Crystal record: Mg2LiAu (P-3m1)

Mg2LiAu was built from MgAg (Pm-3m) by replacing Ag by Li, then making a 3 + 3 superlattice of Li and Au (111) planes.

Method
VASP relaxed the cell in PBEsol, with PBE PAW potentials (Li_sv, Mg, Au), a 520 eV cutoff, Gaussian smearing of 0.1 eV. A copy was also relaxed with the machine-learned potential SevenNet-l3i5.

Computing times, on virtual CPUs of a shared server
Method | k-points | One run
PBEsol (VASP) | 7×7×3 | 2.1 min on 1 CPU
SevenNet-l3i5 | n/a | under 1 s on 1 CPU
One run is the wall time to compute the 12-atom cell from scratch, at fixed geometry with those k-points, plus any analysis of its bands, orbitals and charges, which differs between methods.

The density of states is a broadened average over interpolated bands, and can be 20% or more from the value at the Fermi level itself.

Properties
Property | Method and value
Formation energy (eV/atom) | PBEsol gives −0.378, SevenNet-l3i5 gives −0.382
Volume per atom (Å³) | PBEsol gives 17.97, SevenNet-l3i5 gives 18.68
Bulk modulus (GPa) | SevenNet-l3i5 gives 44
Density of states within 0.4 eV of E_F (states/eV per atom) | PBEsol gives 0.31

It has no band gap in PBEsol.

Stability
At 0 K, SevenNet-l3i5 finds no imaginary vibration in a supercell of 48 atoms.

Structure
data_Mg2LiAu
_symmetry_space_group_name_H-M 'P-3m1'
_symmetry_Int_Tables_number 164
_cell_length_a 4.646
_cell_length_b 4.646
_cell_length_c 11.534
_cell_angle_alpha 90
_cell_angle_beta 90
_cell_angle_gamma 120
loop_
_atom_site_label
_atom_site_fract_x
_atom_site_fract_y
_atom_site_fract_z
Mg1 0.3333 0.6667 0.0726
Mg2 0.6667 0.3333 0.4148
Mg3 0 0 0.2361
Au1 0.6667 0.3333 0.1779
Li1 0.3333 0.6667 0.3246
Au2 0 0 0
Li2 0 0 0.5